Monoclinic Zr2TiMoSi8 from first principles

This crystal was derived from Zr2TiTaSi8 (P2; itself made from TiSi2 by substitution) by replacing Ta by Mo.

Method
Structure relaxed by PBEsol in the program VASP. Relaxed separately: the machine-learned potential MACE-MPA-0.

Computing times, on virtual CPUs of a shared server
Method | k-points | One run
PBEsol (VASP) | 8×4×8 | not given
r2SCAN (GPAW) | 8×4×8 | 6.5 min on 8 CPUs
MACE-MPA-0 | n/a | under 1 s on 1 CPU
One run is the wall time to compute the 12-atom cell from scratch, at fixed geometry with those k-points, plus any analysis of its bands, orbitals and charges, which differs between methods.

The density of states is a broadened average over interpolated bands, and can be 20% or more from the value at the Fermi level itself.

Structure
The crystal is monoclinic (P2). Its primitive cell in extended XYZ format, in Å:
12
Lattice="-2.3862 0 4.2265 0 -8.6953 0 4.8529 0 -0.0119" pbc="T T T"
Si 2.409 -4.394 1.453
Si 0.058 -4.394 2.762
Si 1.17 -6.47 3.57
Si 1.296 -6.47 0.645
Si -1.251 -8.638 3.546
Si 3.718 -8.638 0.669
Si -0.07 -2.234 1.449
Si 2.536 -2.234 2.766
Ti -1.193 -6.5 2.113
Zr 2.426 -2.192 -0.006
Zr 1.233 -8.685 2.107
Mo 0 -4.368 0

Properties
Property | Method and value
Formation energy (eV/atom) | PBEsol gives −0.613, MACE-MPA-0 gives −0.490
Volume per atom (Å³) | PBEsol gives 14.84, MACE-MPA-0 gives 15.03
Bulk modulus (GPa) | MACE-MPA-0 gives 168
Density of states within 0.4 eV of E_F (states/eV per atom) | PBEsol gives 0.29

It has no band gap in PBEsol, and the states at the Fermi level are mainly Mo d, Zr d and Ti d.

Stability
At 0 K, MACE-MPA-0 finds no imaginary vibration in a supercell of 48 atoms.